Relaxed structures: HfMn3Pt12

One point defect at a time was put into HfMn3Pt12: Pt vacancy (site 4 of 5); Mn-on-Pt antisite (site 4 of 5). The perfect cell has 32 atoms. Its lattice was held, and the atoms relaxed.

A neutral Pt vacancy (site 4 of 5) in HfMn3Pt12 (P4/mmm), 32-atom cell, spin-polarized, relaxed in r2SCAN:
31
Lattice="3.9396 3.9396 0 3.9396 -3.9396 0 -3.9396 0 -15.7065" pbc="T T T"
Hf 0 -3.9 -15.658
Pt 1.965 -1.97 -15.671
Hf 0 -0.039 -15.658
Pt 1.975 1.97 -15.671
Pt -1.97 0 -13.696
Pt 1.97 0 -13.696
Pt 0 1.97 -13.692
Pt 1.973 -1.97 -11.789
Mn 0 -0.052 -11.752
Mn 3.94 0.052 -11.752
Pt 1.966 1.97 -11.789
Pt 0 -1.97 -9.83
Pt -1.97 0 -9.825
Pt 1.97 0 -9.825
Pt 0 1.97 -9.787
Pt 1.969 -1.97 -7.867
Mn 0 -0.003 -7.867
Mn 3.94 0.003 -7.867
Pt 1.97 1.97 -7.867
Pt 3.94 -1.97 -5.917
Pt 1.97 0 -5.915
Pt 5.909 0 -5.915
Pt 3.94 1.97 -5.93
Pt 1.973 -1.97 -3.952
Mn 0 -0.001 -3.992
Mn 3.94 0.001 -3.992
Pt 1.967 1.97 -3.952
Pt 3.94 -1.97 -1.973
Pt 1.97 0 -1.973
Pt 5.909 0 -1.973
Pt 3.94 1.97 -1.995

A neutral Pt vacancy (site 4 of 5) in HfMn3Pt12 (P4/mmm), 32-atom cell, spin-polarized, relaxed in PBEsol:
31
Lattice="3.9084 3.9084 0 3.9084 -3.9084 0 -3.9084 0 -15.5684" pbc="T T T"
Hf 0 -3.86 -15.51
Pt 1.958 -1.954 -15.537
Hf 0 -0.048 -15.51
Pt 1.95 1.954 -15.537
Pt -1.954 0 -13.561
Pt 1.954 0 -13.561
Pt 0 1.954 -13.553
Pt 1.943 -1.954 -11.676
Pt 1.965 1.954 -11.676
Mn 0 -0.047 -11.647
Mn 3.908 0.047 -11.647
Pt 0 -1.954 -9.738
Pt -1.954 0 -9.734
Pt 1.954 0 -9.734
Pt 0 1.954 -9.702
Pt 1.953 -1.954 -7.797
Mn 0 -0.001 -7.8
Mn 3.908 0.001 -7.8
Pt 1.956 1.954 -7.797
Pt 3.908 -1.954 -5.869
Pt 1.954 0 -5.868
Pt 5.863 0 -5.868
Pt 3.908 1.954 -5.879
Mn 0 -0.002 -3.955
Mn 3.908 0.002 -3.955
Pt 1.958 -1.954 -3.927
Pt 1.951 1.954 -3.927
Pt 3.908 -1.954 -1.97
Pt 1.954 0 -1.972
Pt 5.863 0 -1.972
Pt 3.908 1.954 -1.993

A neutral Mn-on-Pt antisite (site 4 of 5) in HfMn3Pt12 (P4/mmm), 32-atom cell, spin-polarized, relaxed in r2SCAN:
32
Lattice="3.9396 3.9396 0 3.9396 -3.9396 0 -3.9396 0 -15.7065" pbc="T T T"
Pt -1.875 -1.97 -15.686
Pt 1.875 -1.97 -15.686
Pt -1.97 0 -13.705
Pt 1.97 0 -13.705
Pt 0 1.97 -13.7
Mn 0 -1.97 -13.616
Pt 1.913 -1.97 -11.759
Pt 2.026 1.97 -11.759
Mn 3.94 -0.075 -11.645
Mn 0 0.075 -11.645
Pt 0 -1.97 -9.792
Pt -1.97 0 -9.792
Pt 1.97 0 -9.792
Pt 0 1.97 -9.743
Pt 1.96 -1.97 -7.849
Mn 0 -0.01 -7.848
Mn 3.94 0.01 -7.848
Pt 1.98 1.97 -7.849
Pt 3.94 -1.97 -5.931
Pt 1.97 0 -5.92
Pt 5.909 0 -5.92
Pt 3.94 1.97 -5.918
Pt 1.977 -1.97 -3.976
Mn 0 0.01 -4.022
Mn 3.94 -0.01 -4.022
Pt 1.963 1.97 -3.976
Pt 3.94 -1.97 -2.016
Pt 1.97 0 -2.012
Pt 5.909 0 -2.012
Pt 3.94 1.97 -2.039
Hf 3.94 0.088 -0.06
Hf 3.94 3.851 -0.06

A neutral Mn-on-Pt antisite (site 4 of 5) in HfMn3Pt12 (P4/mmm), 32-atom cell, spin-polarized, relaxed in PBEsol:
32
Lattice="3.9084 3.9084 0 3.9084 -3.9084 0 -3.9084 0 -15.5684" pbc="T T T"
Pt -1.87 -1.954 -15.544
Pt 1.87 -1.954 -15.544
Pt -1.954 0 -13.568
Pt 1.954 0 -13.568
Pt 0 1.954 -13.556
Mn 0 -1.954 -13.501
Pt 1.887 -1.954 -11.652
Pt 2.021 1.954 -11.652
Mn 3.908 -0.067 -11.554
Mn 0 0.067 -11.554
Pt 0 -1.954 -9.701
Pt -1.954 0 -9.709
Pt 1.954 0 -9.709
Pt 0 1.954 -9.679
Pt 1.945 -1.954 -7.784
Mn 0 -0.007 -7.782
Mn 3.908 0.007 -7.782
Pt 1.963 1.954 -7.784
Pt 3.908 -1.954 -5.883
Pt 1.954 0 -5.872
Pt 5.863 0 -5.872
Pt 3.908 1.954 -5.867
Mn 0 0.008 -3.983
Mn 3.908 -0.008 -3.983
Pt 1.962 -1.954 -3.946
Pt 1.947 1.954 -3.946
Pt 3.908 -1.954 -2.005
Pt 1.954 0 -2.004
Pt 5.863 0 -2.004
Pt 3.908 1.954 -2.022
Hf 3.908 0.073 -0.042
Hf 3.908 3.835 -0.042
